Computed properties of Hf3Zr3C4N2 (P321)

This crystal was derived from HfZrN2 (P-6m2; itself made from HfN by substitution) by replacing 66.7% of the N by C in an ordered pattern.

PBEsol: plane-wave DFT (VASP), gave the structure
PET-MAD-S 1.6: machine-learned potential, relaxed for itself

Computing times, on virtual CPUs of a shared server
Method | k-points | One run
PBEsol (VASP) | 6×6×6 | 4 min on 1 CPU
revTPSS (VASP) | 6×6×6 | 4.9 min on 2 CPUs
PET-MAD-S 1.6 | n/a | under 1 s on 1 CPU
One run is the wall time to compute the 12-atom cell from scratch, at fixed geometry with those k-points, plus any analysis of its bands, orbitals and charges, which differs between methods.

The formation energy's elemental references include diamond-cubic C. The density of states is a broadened average over interpolated bands, and can be 20% or more from the value at the Fermi level itself.

data_Hf3Zr3C4N2
_symmetry_space_group_name_H-M 'P321'
_symmetry_Int_Tables_number 150
_cell_length_a 5.579
_cell_length_b 5.579
_cell_length_c 5.422
_cell_angle_alpha 90
_cell_angle_beta 90
_cell_angle_gamma 120
loop_
_atom_site_label
_atom_site_fract_x
_atom_site_fract_y
_atom_site_fract_z
C1 0.3333 0.6667 0.2526
C2 0 0 0.2548
N1 0.6667 0.3333 0.2541
Zr1 0 0.6623 0
Hf1 0 0.3385 0.5

Method | Formation energy (eV/atom) | Volume per atom (Å³) | Bulk modulus (GPa) | Density of states within 0.4 eV of E_F (states/eV per atom)
PBEsol | −1.165 | 12.18 | n/a | 0.30
PET-MAD-S 1.6 | −1.248 | 12.46 | 219 | n/a

It has no band gap in PBEsol, and the states at the Fermi level are mainly Zr d, Hf d and C p.

At 0 K, PET-MAD-S 1.6 finds no imaginary vibration at the zone centre. Its PBEsol energy of mixing from HfZrN2 and HfZrC2 in the P-6m2 structure is +20 meV/atom.